Crystal record: Pb4PtS2Se3 (R3m)

Pb4PtS2Se3 was built from Pb4SnS2Se3 (R3m; itself made from Pb4SnS4Te by substitution) by replacing Sn by Pt.

We optimised the atoms and lattice with plane-wave r2SCAN in VASP, keeping the symmetry. For comparison we relaxed it with PBEsol (VASP) and the machine-learned potential PET-OMat-S.

Computing times, on virtual CPUs of a shared Intel Xeon server
Method | k-points | One run
r2SCAN (VASP) | 9×9×9 | 4.4 min on 6 CPUs
PBEsol (VASP) | 9×9×9 | 3.6 min on 4 CPUs
HSE06 (VASP) | 5×5×5 | 56 min on 16 CPUs
PET-OMat-S | n/a | under 1 s on 1 CPU
One run is the wall time to compute the 10-atom cell from scratch, at fixed geometry with those k-points, plus any analysis of its bands, orbitals and charges, which differs between methods.

A machine-learned potential finds that this structure, once disturbed, distorts and gains at least 52 meV per atom. The formation energy's elemental references include the S8 molecule. The density of states is a broadened average over interpolated bands, and can be 20% or more from the value at the Fermi level itself.

The crystal is trigonal (R3m). Its primitive cell in POSCAR format:
Pb4PtS2Se3
1.0
-4.1779 0 0
2.0889 -3.6182 0
2.0889 1.2061 16.937
S Se Pt Pb
2 3 1 4
Direct
0.3869 0.6934 0.0803
0.8231 0.9115 0.7346
0.1971 0.0985 0.2956
0.0121 0.506 0.5181
0.5735 0.2867 0.8602
0.1982 0.5991 0.7973
0.9884 0.9942 0.9826
0.7927 0.3964 0.1891
0.607 0.8035 0.4105
0.4211 0.2106 0.6317

Property | Method and value
Formation energy (eV/atom) | r2SCAN gives −0.465, PBEsol gives −0.385, PET-OMat-S gives −0.386
Volume per atom (Å³) | r2SCAN gives 25.60, PBEsol gives 24.64, PET-OMat-S gives 25.84
Density of states at E_F (states/eV per atom) | r2SCAN gives 0.36, PBEsol gives 0.31

It has no band gap in r2SCAN.

At 0 K, PET-OMat-S finds it unstable against strain.